Relaxed structures: Hf2WSi2

Films of Hf2WSi2 with (100) faces were cut to different thicknesses. Each has the bulk's composition, and bare surfaces. Indices refer to the conventional cell of the ordered crystal (P4/mbm). The in-plane lattice was held at the bulk's, and all atoms relaxed.

The (100) surface of Hf2WSi2 (P4/mbm), 6.6 Å film, relaxed in r2SCAN:
10
Lattice="6.6428 0 0 0 3.7411 0 0 0 18.6134" pbc="T T F"
Hf 5.316 0 6.635
Si 0.892 1.871 6.661
W 3.319 1.871 7.688
Si 5.852 1.871 8.472
Hf 1.228 0 8.757
Hf 4.549 0 9.857
Si 2.531 1.871 10.142
W 6.64 1.871 10.925
Hf 1.995 0 11.978
Si 4.213 1.871 11.952

The (100) surface of Hf2WSi2 (P4/mbm), 6.6 Å film, relaxed in PBEsol:
10
Lattice="6.618 0 0 0 3.7131 0 0 0 18.6134" pbc="T T F"
Hf 5.273 0 6.645
Si 0.898 1.857 6.653
W 3.307 1.857 7.699
Si 5.836 1.857 8.472
Hf 1.232 0 8.756
Hf 4.541 0 9.857
Si 2.527 1.857 10.142
W 6.616 1.857 10.914
Hf 1.964 0 11.968
Si 4.207 1.857 11.96

The (100) surface of Hf2WSi2 (P4/mbm), 9.9 Å film, relaxed in r2SCAN:
15
Lattice="6.6428 0 0 0 3.7411 0 0 0 21.9224" pbc="T T F"
Hf 5.256 0 6.612
Si 0.856 1.871 6.651
W 3.294 1.871 7.682
Si 5.816 1.871 8.447
Hf 1.164 0 8.749
Hf 4.496 0 9.802
Si 2.474 1.871 10.106
W 0 1.871 10.961
Si 4.169 1.871 11.817
Hf 2.146 0 12.121
Hf 5.479 0 13.173
Si 0.827 1.871 13.476
W 3.349 1.871 14.241
Hf 1.387 0 15.311
Si 5.787 1.871 15.271

The (100) surface of Hf2WSi2 (P4/mbm), 9.9 Å film, relaxed in PBEsol:
15
Lattice="6.618 0 0 0 3.7131 0 0 0 21.9224" pbc="T T F"
Hf 5.221 0 6.629
Si 0.853 1.857 6.66
W 3.281 1.857 7.696
Si 5.795 1.857 8.46
Hf 1.16 0 8.757
Hf 4.477 0 9.807
Si 2.462 1.857 10.109
W 0 1.857 10.961
Si 4.156 1.857 11.813
Hf 2.141 0 12.116
Hf 5.458 0 13.165
Si 0.823 1.857 13.462
W 3.337 1.857 14.226
Hf 1.397 0 15.294
Si 5.765 1.857 15.262

The (100) surface of Hf2WSi2 (P4/mbm), 16.5 Å film, relaxed in r2SCAN:
25
Lattice="6.6428 0 0 0 3.7411 0 0 0 28.5404" pbc="T T F"
Hf 5.256 0 6.606
Si 0.855 1.871 6.64
W 3.29 1.871 7.664
Si 5.815 1.871 8.432
Hf 1.164 0 8.739
Hf 4.497 0 9.788
Si 2.47 1.871 10.087
W 6.635 1.871 10.943
Si 4.162 1.871 11.796
Hf 2.155 0 12.098
Hf 5.475 0 13.119
Si 0.846 1.871 13.416
W 3.321 1.871 14.27
Si 5.797 1.871 15.124
Hf 1.168 0 15.421
Hf 4.487 0 16.443
Si 2.481 1.871 16.745
W 0.008 1.871 17.597
Si 4.173 1.871 18.453
Hf 2.146 0 18.752
Hf 5.479 0 19.802
Si 0.828 1.871 20.108
W 3.353 1.871 20.877
Hf 1.387 0 21.935
Si 5.788 1.871 21.9

The (100) surface of Hf2WSi2 (P4/mbm), 16.5 Å film, relaxed in PBEsol:
25
Lattice="6.618 0 0 0 3.7131 0 0 0 28.5404" pbc="T T F"
Hf 5.218 0 6.631
Si 0.855 1.857 6.657
W 3.281 1.857 7.693
Si 5.797 1.857 8.454
Hf 1.164 0 8.752
Hf 4.482 0 9.806
Si 2.458 1.857 10.101
W 6.611 1.857 10.955
Si 4.15 1.857 11.806
Hf 2.15 0 12.103
Hf 5.455 0 13.124
Si 0.845 1.857 13.417
W 3.309 1.857 14.27
Si 5.773 1.857 15.124
Hf 1.163 0 15.416
Hf 4.468 0 16.437
Si 2.468 1.857 16.734
W 0.007 1.857 17.585
Si 4.16 1.857 18.439
Hf 2.136 0 18.735
Hf 5.454 0 19.788
Si 0.821 1.857 20.086
W 3.337 1.857 20.848
Hf 1.4 0 21.909
Si 5.763 1.857 21.883
